Relaxed structures: Si

Biaxial strain was applied to pure Si in the (11-20) plane. Positive strain is tensile. The atoms and the rest of the lattice relaxed, so that the only stress is the imposed one.

Si (P63/mmc), -1.2% biaxial strain in the (11-20) plane, relaxed in r2SCAN (our DFT code):
{"group": "Cmcm", "cell": {"a": 3.854, "b": 6.558, "c": 6.266}, "sites": [["Si", "8f", 0, 0.3324, 0.5625]]}

Si (P63/mmc), -1.2% biaxial strain in the (11-20) plane, relaxed in PBEsol (Quantum ESPRESSO):
{"group": "Cmcm", "cell": {"a": 3.849, "b": 6.544, "c": 6.247}, "sites": [["Si", "8f", 0, 0.3323, 0.5624]]}

Si (P63/mmc), -1.2% biaxial strain in the (11-20) plane, relaxed in LDA (ABINIT):
{"group": "Cmcm", "cell": {"a": 3.821, "b": 6.497, "c": 6.205}, "sites": [["Si", "8f", 0, 0.3324, 0.5624]]}

Si (P63/mmc), -2.4% biaxial strain in the (11-20) plane, relaxed in r2SCAN (our DFT code):
{"group": "Cmcm", "cell": {"a": 3.879, "b": 6.478, "c": 6.19}, "sites": [["Si", "8f", 0, 0.3314, 0.5619]]}

Si (P63/mmc), -2.4% biaxial strain in the (11-20) plane, relaxed in PBEsol (Quantum ESPRESSO):
{"group": "Cmcm", "cell": {"a": 3.88, "b": 6.464, "c": 6.171}, "sites": [["Si", "8f", 0, 0.331, 0.5616]]}

Si (P63/mmc), -2.4% biaxial strain in the (11-20) plane, relaxed in LDA (ABINIT):
{"group": "Cmcm", "cell": {"a": 3.852, "b": 6.418, "c": 6.129}, "sites": [["Si", "8f", 0, 0.331, 0.5617]]}

Si (P63/mmc), -3.6% biaxial strain in the (11-20) plane, relaxed in r2SCAN (our DFT code):
{"group": "Cmcm", "cell": {"a": 3.91, "b": 6.399, "c": 6.113}, "sites": [["Si", "8f", 0, 0.33, 0.5611]]}

Si (P63/mmc), -3.6% biaxial strain in the (11-20) plane, relaxed in PBEsol (Quantum ESPRESSO):
{"group": "Cmcm", "cell": {"a": 3.919, "b": 6.385, "c": 6.095}, "sites": [["Si", "8f", 0, 0.3293, 0.5607]]}

Si (P63/mmc), -3.6% biaxial strain in the (11-20) plane, relaxed in LDA (ABINIT):
{"group": "Cmcm", "cell": {"a": 3.889, "b": 6.339, "c": 6.054}, "sites": [["Si", "8f", 0, 0.3294, 0.5608]]}

Si (P63/mmc), -3.6% biaxial strain in the (11-20) plane, other dimensions held, relaxed in r2SCAN (our DFT code):
{"group": "Cmcm", "cell": {"a": 3.832, "b": 6.399, "c": 6.113}, "sites": [["Si", "8f", 0, 0.3312, 0.5619]]}

Si (P63/mmc), -3.6% biaxial strain in the (11-20) plane, other dimensions held, relaxed in PBEsol (Quantum ESPRESSO):
{"group": "Cmcm", "cell": {"a": 3.824, "b": 6.385, "c": 6.095}, "sites": [["Si", "8f", 0, 0.331, 0.5617]]}

Si (P63/mmc), -3.6% biaxial strain in the (11-20) plane, other dimensions held, relaxed in LDA (ABINIT):
{"group": "Cmcm", "cell": {"a": 3.797, "b": 6.339, "c": 6.054}, "sites": [["Si", "8f", 0, 0.331, 0.5617]]}
